Relaxed structures: Au6SnGe

In Au6SnGe, one Sn atom in 4 was replaced by Sb or Pb. All runs used one cell of 32 atoms, in which the atoms and the lattice relaxed.

Sb substituting for Sn in Au6SnGe (Pmm2), 1 in 4, relaxed in PBEsol:
{"group": "Imm2", "cell": {"a": 9.598, "b": 11.964, "c": 9.985}, "sites": [["Au", "4c", 0.2485, 0.5, 0.1655], ["Au", "4c", 0.2489, 0, 0.1651], ["Au", "4d", 0, 0.1283, 0.582], ["Au", "4d", 0, 0.1291, 0.0857], ["Au", "4d", 0, 0.2503, 0.3321], ["Au", "4d", 0, 0.2505, 0.8326], ["Au", "4d", 0, 0.3725, 0.084], ["Au", "4d", 0, 0.3726, 0.5849], ["Au", "8e", 0.2488, 0.3721, 0.4196], ["Au", "8e", 0.2499, 0.3731, 0.917], ["Ge", "8e", 0.2487, 0.2478, 0.6623], ["Sb", "2a", 0, 0, 0.8346], ["Sn", "2a", 0, 0, 0.3349], ["Sn", "2b", 0, 0.5, 0.3355], ["Sn", "2b", 0, 0.5, 0.8354]]}

Pb substituting for Sn in Au6SnGe (Pmm2), 1 in 4, relaxed in PBEsol:
{"group": "Imm2", "cell": {"a": 9.508, "b": 12.345, "c": 9.85}, "sites": [["Au", "4c", 0.2437, 0, 0.1575], ["Au", "4c", 0.2475, 0.5, 0.1656], ["Au", "4d", 0, 0.1288, 0.5823], ["Au", "4d", 0, 0.1383, 0.0898], ["Au", "4d", 0, 0.2517, 0.3355], ["Au", "4d", 0, 0.2533, 0.8318], ["Au", "4d", 0, 0.3742, 0.5874], ["Au", "4d", 0, 0.3747, 0.0847], ["Au", "8e", 0.248, 0.3648, 0.4199], ["Au", "8e", 0.2497, 0.1242, 0.4125], ["Ge", "8e", 0.2474, 0.2433, 0.6617], ["Pb", "2a", 0, 0, 0.8452], ["Sn", "2a", 0, 0, 0.3342], ["Sn", "2b", 0, 0.5, 0.3402], ["Sn", "2b", 0, 0.5, 0.8346]]}
